Relaxed structures: Mn3PdN

In Mn3PdN, every Mn atom was replaced by Cu or Cd. Each began in the structure of Mn3PdN, and the atoms and the lattice relaxed within its symmetry.

Mn3PdN (Pm-3m), spin-polarized, not the ground state, relaxed in PBEsol (VASP):
{"group": "Pm-3m", "cell": {"a": 3.855}, "sites": [["Mn", "3c", 0, 0.5, 0.5], ["N", "1b", 0.5, 0.5, 0.5], ["Pd", "1a", 0, 0, 0]]}

Mn3PdN (Pm-3m), spin-polarized, not the ground state, relaxed in r2SCAN (VASP) (doubtful):
{"group": "Pm-3m", "cell": {"a": 4.0}, "sites": [["Mn", "3c", 0, 0.5, 0.5], ["N", "1b", 0.5, 0.5, 0.5], ["Pd", "1a", 0, 0, 0]]}

Cu3PdN (Pm-3m), relaxed in PBEsol (VASP):
{"group": "Pm-3m", "cell": {"a": 3.824}, "sites": [["Cu", "3c", 0, 0.5, 0.5], ["N", "1b", 0.5, 0.5, 0.5], ["Pd", "1a", 0, 0, 0]]}

Cd3PdN (Pm-3m), unstable to distortion according to a learned potential, relaxed in PBEsol (VASP):
{"group": "Pm-3m", "cell": {"a": 4.445}, "sites": [["Cd", "3c", 0, 0.5, 0.5], ["N", "1b", 0.5, 0.5, 0.5], ["Pd", "1a", 0, 0, 0]]}

Cd3PdN (Pm-3m), unstable to distortion according to a learned potential, relaxed in r2SCAN (VASP):
{"group": "Pm-3m", "cell": {"a": 4.487}, "sites": [["Cd", "3c", 0, 0.5, 0.5], ["N", "1b", 0.5, 0.5, 0.5], ["Pd", "1a", 0, 0, 0]]}
